Cs2NaSbO4 (I-4)

This crystal was derived from K2NaSbO4 (I-4) by replacing K by Cs.

Structure relaxed by PBEsol in the program VASP. Relaxed separately: the hybrid HSE06 (VASP), r2SCAN (GPAW) and the hybrid B1WC (VASP).

Computing times, on virtual CPUs of a shared Intel Xeon server
Method | k-points | One run
PBEsol (VASP) | 6×6×6 | not given
r2SCAN (GPAW) | 6×6×6 | 22 min on 8 CPUs
B1WC (VASP) | 3×3×3 | not given
HSE06 (VASP) | 3×3×3 | not given
One run is the wall time to compute the 8-atom cell from scratch, at fixed geometry with those k-points, plus any analysis of its bands, orbitals and charges, which differs between methods. Semilocal runs correct the energies, forces and stresses of B1WC (VASP) and HSE06 (VASP) for a coarse k-mesh, and a single run's time leaves them out.

Spin-orbit coupling is left out of the properties listed below, though the crystal holds Sb. B1WC is a global hybrid on the Wu-Cohen GGA, made for ferroelectric oxides. The HSE06 k-mesh is coarse, which can put its gap about 0.05 eV off.

The crystal is tetragonal (I-4). Its primitive cell in extended XYZ format, in Å:
8
Lattice="-3.2228 3.2228 4.1236 3.2228 -3.2228 4.1236 3.2228 3.2228 -4.1236" pbc="T T T"
O -0.835 1.87 3.111
O 1.353 2.387 1.013
O 4.058 1.353 -1.013
O 1.87 0.835 5.136
Na 0 0 4.124
Cs 0 0 0
Cs 3.223 0 2.062
Sb 0 3.223 2.062

Band gap (eV): PBEsol gives 2.72, HSE06 gives 4.50, r2SCAN gives 3.58, B1WC gives 4.35
Formation energy (eV/atom): PBEsol gives −1.619, HSE06 gives −1.585, r2SCAN gives −1.728
Volume per atom (Å³): PBEsol gives 21.41, HSE06 gives 22.13, r2SCAN gives 21.68, B1WC gives 21.24
Bulk modulus (GPa): PBEsol gives 32
Harmonic-mean electron mass (m_e): PBEsol gives 0.453, HSE06 gives 0.444, r2SCAN gives 0.457
Harmonic-mean hole mass (m_e): HSE06 gives 3.34
Mean electronic permittivity: PBEsol gives 3.06
Shear modulus (GPa): PBEsol gives 7
Debye temperature from elasticity (K): PBEsol gives 148
Highest TO phonon at Γ (cm⁻¹): PBEsol gives 714

In PBEsol the gap is direct; the valence edge is mainly O p; the conduction edge is mainly O p and Sb s. The machine-learned potential MACE-MPA-0 has no result, as it relaxes the parent to another structure.

At 0 K, PBEsol finds no imaginary vibration at the zone centre.